Relaxed structures: TaNbW6

In TaNbW6, every W atom was replaced by Al or Mo. Each began in the structure of TaNbW6, and the atoms and the lattice relaxed within its symmetry.

TaNbW6 (P4/mmm), relaxed in BEEF-vdW (VASP):
{"group": "P4/mmm", "cell": {"a": 4.543, "c": 6.429}, "sites": [["Nb", "1d", 0.5, 0.5, 0.5], ["Ta", "1a", 0, 0, 0], ["W", "1b", 0, 0, 0.5], ["W", "1c", 0.5, 0.5, 0], ["W", "4i", 0, 0.5, 0.2505]]}

TaNbW6 (P4/mmm), relaxed in HISS (our DFT code):
{"group": "P4/mmm", "cell": {"a": 4.497, "c": 6.378}, "sites": [["Nb", "1d", 0.5, 0.5, 0.5], ["Ta", "1a", 0, 0, 0], ["W", "1b", 0, 0, 0.5], ["W", "1c", 0.5, 0.5, 0], ["W", "4i", 0, 0.5, 0.2507]]}

TaNbAl6 (P4/mmm), unstable to distortion according to a learned potential, relaxed in r2SCAN (our DFT code):
{"group": "P4/mmm", "cell": {"a": 4.918, "c": 5.496}, "sites": [["Al", "1b", 0, 0, 0.5], ["Al", "1c", 0.5, 0.5, 0], ["Al", "4i", 0, 0.5, 0.2489], ["Nb", "1d", 0.5, 0.5, 0.5], ["Ta", "1a", 0, 0, 0]]}

TaNbAl6 (P4/mmm), unstable to distortion according to a learned potential, relaxed in PBEsol (our DFT code):
{"group": "P4/mmm", "cell": {"a": 4.907, "c": 5.492}, "sites": [["Al", "1b", 0, 0, 0.5], ["Al", "1c", 0.5, 0.5, 0], ["Al", "4i", 0, 0.5, 0.2493], ["Nb", "1d", 0.5, 0.5, 0.5], ["Ta", "1a", 0, 0, 0]]}

TaNbAl6 (P4/mmm), unstable to distortion according to a learned potential, relaxed in BEEF-vdW (VASP):
{"group": "P4/mmm", "cell": {"a": 4.954, "c": 5.515}, "sites": [["Al", "1b", 0, 0, 0.5], ["Al", "1c", 0.5, 0.5, 0], ["Al", "4i", 0, 0.5, 0.2491], ["Nb", "1d", 0.5, 0.5, 0.5], ["Ta", "1a", 0, 0, 0]]}

TaNbAl6 (P4/mmm), unstable to distortion according to a learned potential, relaxed in HSE06 (our DFT code):
{"group": "P4/mmm", "cell": {"a": 4.966, "c": 5.46}, "sites": [["Al", "1b", 0, 0, 0.5], ["Al", "1c", 0.5, 0.5, 0], ["Al", "4i", 0, 0.5, 0.2492], ["Nb", "1d", 0.5, 0.5, 0.5], ["Ta", "1a", 0, 0, 0]]}

TaNbAl6 (P4/mmm), unstable to distortion according to a learned potential, relaxed in HISS (our DFT code):
{"group": "P4/mmm", "cell": {"a": 4.962, "c": 5.442}, "sites": [["Al", "1b", 0, 0, 0.5], ["Al", "1c", 0.5, 0.5, 0], ["Al", "4i", 0, 0.5, 0.2489], ["Nb", "1d", 0.5, 0.5, 0.5], ["Ta", "1a", 0, 0, 0]]}

TaNbMo6 (P4/mmm), relaxed in BEEF-vdW (VASP):
{"group": "P4/mmm", "cell": {"a": 4.524, "c": 6.404}, "sites": [["Mo", "1b", 0, 0, 0.5], ["Mo", "1c", 0.5, 0.5, 0], ["Mo", "4i", 0, 0.5, 0.2506], ["Nb", "1d", 0.5, 0.5, 0.5], ["Ta", "1a", 0, 0, 0]]}

TaNbMo6 (P4/mmm), relaxed in HSE06 (our DFT code):
{"group": "P4/mmm", "cell": {"a": 4.484, "c": 6.329}, "sites": [["Mo", "1b", 0, 0, 0.5], ["Mo", "1c", 0.5, 0.5, 0], ["Mo", "4i", 0, 0.5, 0.2508], ["Nb", "1d", 0.5, 0.5, 0.5], ["Ta", "1a", 0, 0, 0]]}

TaNbMo6 (P4/mmm), relaxed in HISS (our DFT code):
{"group": "P4/mmm", "cell": {"a": 4.475, "c": 6.326}, "sites": [["Mo", "1b", 0, 0, 0.5], ["Mo", "1c", 0.5, 0.5, 0], ["Mo", "4i", 0, 0.5, 0.2507], ["Nb", "1d", 0.5, 0.5, 0.5], ["Ta", "1a", 0, 0, 0]]}

TaNbAl6 (P4/mmm), held on the lattice of TaNbW6, relaxed in r2SCAN (our DFT code):
{"group": "P4/mmm", "cell": {"a": 4.517, "c": 6.392}, "sites": [["Al", "1b", 0, 0, 0.5], ["Al", "1c", 0.5, 0.5, 0], ["Al", "4i", 0, 0.5, 0.2515], ["Nb", "1d", 0.5, 0.5, 0.5], ["Ta", "1a", 0, 0, 0]]}

TaNbAl6 (P4/mmm), held on the lattice of TaNbW6, relaxed in PBEsol (our DFT code):
{"group": "P4/mmm", "cell": {"a": 4.493, "c": 6.359}, "sites": [["Al", "1b", 0, 0, 0.5], ["Al", "1c", 0.5, 0.5, 0], ["Al", "4i", 0, 0.5, 0.2516], ["Nb", "1d", 0.5, 0.5, 0.5], ["Ta", "1a", 0, 0, 0]]}

TaNbAl6 (P4/mmm), held on the lattice of TaNbW6, relaxed in BEEF-vdW (VASP):
{"group": "P4/mmm", "cell": {"a": 4.543, "c": 6.429}, "sites": [["Al", "1b", 0, 0, 0.5], ["Al", "1c", 0.5, 0.5, 0], ["Al", "4i", 0, 0.5, 0.2519], ["Nb", "1d", 0.5, 0.5, 0.5], ["Ta", "1a", 0, 0, 0]]}

TaNbAl6 (P4/mmm), held on the lattice of TaNbW6, relaxed in HSE06 (our DFT code):
{"group": "P4/mmm", "cell": {"a": 4.507, "c": 6.386}, "sites": [["Al", "1b", 0, 0, 0.5], ["Al", "1c", 0.5, 0.5, 0], ["Al", "4i", 0, 0.5, 0.2543], ["Nb", "1d", 0.5, 0.5, 0.5], ["Ta", "1a", 0, 0, 0]]}

TaNbAl6 (P4/mmm), held on the lattice of TaNbW6, relaxed in HISS (our DFT code):
{"group": "P4/mmm", "cell": {"a": 4.497, "c": 6.378}, "sites": [["Al", "1b", 0, 0, 0.5], ["Al", "1c", 0.5, 0.5, 0], ["Al", "4i", 0, 0.5, 0.2551], ["Nb", "1d", 0.5, 0.5, 0.5], ["Ta", "1a", 0, 0, 0]]}
